Relaxed structures: GaAlAs2

In GaAlAs2, every As atom was replaced by N or P. Each began in the structure of GaAlAs2, and the atoms and the lattice relaxed within its symmetry.

GaAlAs2 (Cm), relaxed in PBEsol+D3(BJ) (GPAW):
{"group": "Cm", "cell": {"a": 14.782, "b": 3.976, "c": 6.877, "beta": 117.71}, "sites": [["Al", "2a", 0.0004, 0.5, 0.8334], ["Al", "2a", 0.2499, 0.5, 0.4178], ["As", "2a", 0.0628, 0, 0.7299], ["As", "2a", 0.0632, 0.5, 0.2294], ["As", "2a", 0.3126, 0.5, 0.1469], ["As", "2a", 0.3135, 0, 0.6456], ["Ga", "2a", 0.2501, 0, 0.9161], ["Ga", "2a", 0.4996, 0.5, 0.3327]]}

GaAlAs2 (Cm), relaxed in r2SCAN+SOC (our DFT code):
{"group": "Cm", "cell": {"a": 14.888, "b": 4.002, "c": 6.925, "beta": 117.71}, "sites": [["Al", "2a", 0.0003, 0.5, 0.8333], ["Al", "2a", 0.2498, 0.5, 0.4177], ["As", "2a", 0.0629, 0.5, 0.2295], ["As", "2a", 0.0631, 0, 0.7297], ["As", "2a", 0.3127, 0.5, 0.1467], ["As", "2a", 0.3133, 0, 0.646], ["Ga", "2a", 0.2502, 0, 0.9163], ["Ga", "2a", 0.4997, 0.5, 0.3329]]}

GaAlAs2 (Cm), relaxed in HSE06 (our DFT code):
{"group": "Cm", "cell": {"a": 14.907, "b": 4.01, "c": 6.941, "beta": 117.74}, "sites": [["Al", "2a", 0.0003, 0.5, 0.8334], ["Al", "2a", 0.25, 0.5, 0.4176], ["As", "2a", 0.0628, 0, 0.7297], ["As", "2a", 0.0631, 0.5, 0.2294], ["As", "2a", 0.3127, 0.5, 0.1467], ["As", "2a", 0.3132, 0, 0.6459], ["Ga", "2a", 0.2501, 0, 0.9164], ["Ga", "2a", 0.4998, 0.5, 0.333]]}

GaAlAs2 (Cm), relaxed in HISS (our DFT code):
{"group": "Cm", "cell": {"a": 14.827, "b": 3.985, "c": 6.901, "beta": 117.73}, "sites": [["Al", "2a", 0.0004, 0.5, 0.8334], ["Al", "2a", 0.2499, 0.5, 0.4176], ["As", "2a", 0.0627, 0.5, 0.2297], ["As", "2a", 0.0632, 0, 0.7294], ["As", "2a", 0.3127, 0.5, 0.1463], ["As", "2a", 0.3132, 0, 0.6463], ["Ga", "2a", 0.2502, 0, 0.9164], ["Ga", "2a", 0.4997, 0.5, 0.3329]]}

GaAlAs2 (Cm), relaxed in LDA (CP2K):
{"group": "Cm", "cell": {"a": 14.761, "b": 3.97, "c": 6.866, "beta": 117.69}, "sites": [["Al", "2a", 0.0005, 0.5, 0.8335], ["Al", "2a", 0.2498, 0.5, 0.4178], ["As", "2a", 0.063, 0.5, 0.2296], ["As", "2a", 0.063, 0, 0.7297], ["As", "2a", 0.3126, 0.5, 0.1466], ["As", "2a", 0.3134, 0, 0.6458], ["Ga", "2a", 0.2502, 0, 0.9162], ["Ga", "2a", 0.4995, 0.5, 0.3327]]}

GaAlN2 (Cm), relaxed in r2SCAN+SOC (our DFT code):
{"group": "Cm", "cell": {"a": 11.544, "b": 3.145, "c": 5.441, "beta": 118.12}, "sites": [["Al", "2a", 0.0003, 0.5, 0.8344], ["Al", "2a", 0.2526, 0.5, 0.42], ["Ga", "2a", 0.0019, 0, 0.3339], ["Ga", "2a", 0.2496, 0, 0.9161], ["N", "2a", 0.0579, 0, 0.7316], ["N", "2a", 0.0658, 0.5, 0.2253], ["N", "2a", 0.311, 0.5, 0.15], ["N", "2a", 0.3129, 0, 0.6405]]}

GaAlN2 (Cm), relaxed in HSE06 (our DFT code):
{"group": "Cm", "cell": {"a": 11.529, "b": 3.145, "c": 5.441, "beta": 118.15}, "sites": [["Al", "2a", 0.0004, 0.5, 0.8345], ["Al", "2a", 0.2528, 0.5, 0.4199], ["Ga", "2a", 0.0021, 0, 0.334], ["Ga", "2a", 0.2497, 0, 0.9164], ["N", "2a", 0.0577, 0, 0.7314], ["N", "2a", 0.0657, 0.5, 0.2253], ["N", "2a", 0.3109, 0.5, 0.1498], ["N", "2a", 0.3127, 0, 0.6406]]}

GaAlN2 (Cm), relaxed in HISS (our DFT code):
{"group": "Cm", "cell": {"a": 11.461, "b": 3.128, "c": 5.411, "beta": 118.15}, "sites": [["Al", "2a", 0.0005, 0.5, 0.8346], ["Al", "2a", 0.2527, 0.5, 0.4198], ["Ga", "2a", 0.002, 0, 0.3341], ["Ga", "2a", 0.2498, 0, 0.9166], ["N", "2a", 0.058, 0, 0.7311], ["N", "2a", 0.0654, 0.5, 0.2256], ["N", "2a", 0.3109, 0.5, 0.1492], ["N", "2a", 0.3126, 0, 0.641]]}

GaAlN2 (Cm), relaxed in LDA (CP2K):
{"group": "Cm", "cell": {"a": 11.484, "b": 3.124, "c": 5.402, "beta": 118.05}, "sites": [["Al", "2a", 0, 0.5, 0.8343], ["Al", "2a", 0.2527, 0.5, 0.4202], ["Ga", "2a", 0.0019, 0, 0.3335], ["Ga", "2a", 0.2491, 0, 0.9158], ["N", "2a", 0.0576, 0, 0.7319], ["N", "2a", 0.0664, 0.5, 0.2253], ["N", "2a", 0.3111, 0.5, 0.1505], ["N", "2a", 0.3131, 0, 0.6405]]}

GaAlP2 (Cm), relaxed in r2SCAN (our DFT code):
{"group": "Cm", "cell": {"a": 14.344, "b": 3.856, "c": 6.674, "beta": 117.73}, "sites": [["Al", "2a", 0.0004, 0.5, 0.1673], ["Al", "2a", 0.2499, 0.5, 0.0824], ["Ga", "2a", 0.2501, 0, 0.5838], ["Ga", "2a", 0.4996, 0.5, 0.6664], ["P", "2a", 0.0628, 0.5, 0.8958], ["P", "2a", 0.0632, 0, 0.397], ["P", "2a", 0.3128, 0.5, 0.4792], ["P", "2a", 0.3132, 0, 0.9801]]}

GaAlP2 (Cm), relaxed in PBEsol+D3(BJ) (GPAW):
{"group": "Cm", "cell": {"a": 14.259, "b": 3.836, "c": 6.636, "beta": 117.72}, "sites": [["Al", "2a", 0.0003, 0.5, 0.8335], ["Al", "2a", 0.2502, 0.5, 0.4178], ["Ga", "2a", 0.2499, 0, 0.9162], ["Ga", "2a", 0.4997, 0.5, 0.3327], ["P", "2a", 0.0625, 0, 0.73], ["P", "2a", 0.0635, 0.5, 0.2292], ["P", "2a", 0.3126, 0.5, 0.1471], ["P", "2a", 0.3134, 0, 0.6455]]}

GaAlP2 (Cm), relaxed in r2SCAN+SOC (our DFT code):
{"group": "Cm", "cell": {"a": 14.344, "b": 3.856, "c": 6.674, "beta": 117.73}, "sites": [["Al", "2a", 0.0004, 0.5, 0.1673], ["Al", "2a", 0.2499, 0.5, 0.0824], ["Ga", "2a", 0.2501, 0, 0.5838], ["Ga", "2a", 0.4996, 0.5, 0.6664], ["P", "2a", 0.0628, 0.5, 0.8958], ["P", "2a", 0.0632, 0, 0.397], ["P", "2a", 0.3128, 0.5, 0.4792], ["P", "2a", 0.3132, 0, 0.9801]]}

GaAlP2 (Cm), relaxed in HSE06 (our DFT code):
{"group": "Cm", "cell": {"a": 14.35, "b": 3.86, "c": 6.684, "beta": 117.76}, "sites": [["Al", "2a", 0.0004, 0.5, 0.8335], ["Al", "2a", 0.2502, 0.5, 0.4175], ["Ga", "2a", 0.25, 0, 0.9165], ["Ga", "2a", 0.4998, 0.5, 0.3329], ["P", "2a", 0.0628, 0, 0.7294], ["P", "2a", 0.063, 0.5, 0.2295], ["P", "2a", 0.3127, 0.5, 0.1465], ["P", "2a", 0.3131, 0, 0.6461]]}

GaAlP2 (Cm), relaxed in HISS (our DFT code):
{"group": "Cm", "cell": {"a": 14.285, "b": 3.84, "c": 6.651, "beta": 117.75}, "sites": [["Al", "2a", 0.0004, 0.5, 0.1674], ["Al", "2a", 0.25, 0.5, 0.0825], ["Ga", "2a", 0.2502, 0, 0.5838], ["Ga", "2a", 0.4997, 0.5, 0.6665], ["P", "2a", 0.0627, 0.5, 0.8956], ["P", "2a", 0.0632, 0, 0.3972], ["P", "2a", 0.3128, 0.5, 0.4794], ["P", "2a", 0.3131, 0, 0.9797]]}

GaAlP2 (Cm), relaxed in LDA (CP2K):
{"group": "Cm", "cell": {"a": 14.218, "b": 3.82, "c": 6.61, "beta": 117.7}, "sites": [["Al", "2a", 0.0005, 0.5, 0.8335], ["Al", "2a", 0.2498, 0.5, 0.4175], ["Ga", "2a", 0.2501, 0, 0.9164], ["Ga", "2a", 0.4994, 0.5, 0.3326], ["P", "2a", 0.0628, 0.5, 0.2298], ["P", "2a", 0.0633, 0, 0.7295], ["P", "2a", 0.3127, 0.5, 0.1464], ["P", "2a", 0.3134, 0, 0.6463]]}

GaAlP2 (Cm), held on the lattice of GaAlAs2, relaxed in r2SCAN (our DFT code):
{"group": "Cm", "cell": {"a": 14.888, "b": 4.002, "c": 6.925, "beta": 117.71}, "sites": [["Al", "2a", 0.0003, 0.5, 0.8334], ["Al", "2a", 0.2501, 0.5, 0.4176], ["Ga", "2a", 0.2503, 0, 0.9165], ["Ga", "2a", 0.5, 0.5, 0.3332], ["P", "2a", 0.0628, 0, 0.7297], ["P", "2a", 0.0629, 0.5, 0.2293], ["P", "2a", 0.3127, 0.5, 0.1466], ["P", "2a", 0.313, 0, 0.6457]]}

GaAlP2 (Cm), held on the lattice of GaAlAs2, relaxed in PBEsol (our DFT code):
{"group": "Cm", "cell": {"a": 14.867, "b": 3.998, "c": 6.918, "beta": 117.73}, "sites": [["Al", "2a", 0.0004, 0.5, 0.1673], ["Al", "2a", 0.2501, 0.5, 0.0826], ["Ga", "2a", 0.2503, 0, 0.584], ["Ga", "2a", 0.4999, 0.5, 0.6667], ["P", "2a", 0.0628, 0.5, 0.896], ["P", "2a", 0.0629, 0, 0.3963], ["P", "2a", 0.3127, 0.5, 0.4791], ["P", "2a", 0.313, 0, 0.98]]}

GaAlP2 (Cm), held on the lattice of GaAlAs2, relaxed in r2SCAN+SOC (our DFT code):
{"group": "Cm", "cell": {"a": 14.888, "b": 4.002, "c": 6.925, "beta": 117.71}, "sites": [["Al", "2a", 0.0003, 0.5, 0.8334], ["Al", "2a", 0.2501, 0.5, 0.4176], ["Ga", "2a", 0.2503, 0, 0.9165], ["Ga", "2a", 0.5, 0.5, 0.3332], ["P", "2a", 0.0628, 0, 0.7297], ["P", "2a", 0.0629, 0.5, 0.2293], ["P", "2a", 0.3127, 0.5, 0.1466], ["P", "2a", 0.313, 0, 0.6457]]}

GaAlP2 (Cm), held on the lattice of GaAlAs2, relaxed in HSE06 (our DFT code):
{"group": "Cm", "cell": {"a": 14.907, "b": 4.01, "c": 6.941, "beta": 117.74}, "sites": [["Al", "2a", 0.2497, 0, 0.5824], ["Al", "2a", 0.4997, 0, 0.1665], ["Ga", "2a", 0.2498, 0.5, 0.0833], ["Ga", "2a", 0.4999, 0.5, 0.6667], ["P", "2a", 0.187, 0.5, 0.3545], ["P", "2a", 0.1874, 0, 0.8533], ["P", "2a", 0.4369, 0, 0.7709], ["P", "2a", 0.4375, 0.5, 0.2703]]}

GaAlP2 (Cm), held on the lattice of GaAlAs2, relaxed in HISS (our DFT code):
{"group": "Cm", "cell": {"a": 14.827, "b": 3.985, "c": 6.901, "beta": 117.73}, "sites": [["Al", "2a", 0.0004, 0.5, 0.8335], ["Al", "2a", 0.2501, 0.5, 0.4176], ["Ga", "2a", 0.2503, 0, 0.9166], ["Ga", "2a", 0.5, 0.5, 0.3332], ["P", "2a", 0.0627, 0.5, 0.2295], ["P", "2a", 0.0629, 0, 0.7294], ["P", "2a", 0.3127, 0.5, 0.1462], ["P", "2a", 0.3129, 0, 0.6461]]}

GaAlP2 (Cm), held on the lattice of GaAlAs2, relaxed in LDA (CP2K):
{"group": "Cm", "cell": {"a": 14.761, "b": 3.97, "c": 6.866, "beta": 117.69}, "sites": [["Al", "2a", 0.0004, 0.5, 0.8335], ["Al", "2a", 0.25, 0.5, 0.4176], ["Ga", "2a", 0.2503, 0, 0.9165], ["Ga", "2a", 0.4998, 0.5, 0.3332], ["P", "2a", 0.0628, 0.5, 0.2294], ["P", "2a", 0.0629, 0, 0.7297], ["P", "2a", 0.3127, 0.5, 0.1464], ["P", "2a", 0.3131, 0, 0.6458]]}
